Relaxed structures: BaSrSi4

In BaSrSi4, one Si atom in 16 (site 1 of 2) was replaced by Ni, In or Bi. All runs used one cell of 24 atoms, in which the atoms and the lattice relaxed.

Ni substituting for Si (site 1 of 2) in BaSrSi4 (P-3m1), 1 in 16, relaxed in PBE:
{"group": "P3m1", "cell": {"a": 8.122, "c": 10.103}, "sites": [["Ba", "1c", "2/3", "1/3", 0.0053], ["Ba", "3d", 0.1669, 0.3338, 0.0035], ["Ni", "1a", 0, 0, 0.2631], ["Si", "1a", 0, 0, 0.7763], ["Si", "1b", "1/3", "2/3", 0.2607], ["Si", "1b", "1/3", "2/3", 0.7059], ["Si", "3d", 0.3138, 0.1569, 0.2597], ["Si", "3d", 0.3338, 0.1669, 0.7069], ["Si", "3d", 0.5, 0.0001, 0.7761], ["Si", "3d", 0.5065, 0.0131, 0.257], ["Sr", "1c", "2/3", "1/3", 0.4936], ["Sr", "3d", 0.1658, 0.3317, 0.4951]]}

In substituting for Si (site 1 of 2) in BaSrSi4 (P-3m1), 1 in 16, relaxed in PBE:
{"group": "P3m1", "cell": {"a": 8.18, "c": 10.428}, "sites": [["Ba", "1c", "2/3", "1/3", 0.9944], ["Ba", "3d", 0.1677, 0.3355, 0.0001], ["In", "1a", 0, 0, 0.2931], ["Si", "1a", 0, 0, 0.78], ["Si", "1b", "1/3", "2/3", 0.2238], ["Si", "1b", "1/3", "2/3", 0.7128], ["Si", "3d", 0.3322, 0.1661, 0.7078], ["Si", "3d", 0.3488, 0.1744, 0.2198], ["Si", "3d", 0.5002, 0.0005, 0.776], ["Si", "3d", 0.502, 0.004, 0.2911], ["Sr", "1c", "2/3", "1/3", 0.4998], ["Sr", "3d", 0.1708, 0.3417, 0.5038]]}

Bi substituting for Si (site 1 of 2) in BaSrSi4 (P-3m1), 1 in 16, relaxed in PBE:
{"group": "P3m1", "cell": {"a": 8.183, "c": 10.56}, "sites": [["Ba", "1c", "2/3", "1/3", 0.9733], ["Ba", "3d", 0.1671, 0.3343, 0.0001], ["Bi", "1a", 0, 0, 0.2867], ["Si", "1a", 0, 0, 0.7821], ["Si", "1b", "1/3", "2/3", 0.2252], ["Si", "1b", "1/3", "2/3", 0.7097], ["Si", "3d", 0.0036, 0.5018, 0.7754], ["Si", "3d", 0.3313, 0.1657, 0.709], ["Si", "3d", 0.3742, 0.1871, 0.2101], ["Si", "3d", 0.5004, 0.0008, 0.3006], ["Sr", "1c", "2/3", "1/3", 0.504], ["Sr", "3d", 0.1714, 0.3428, 0.511]]}
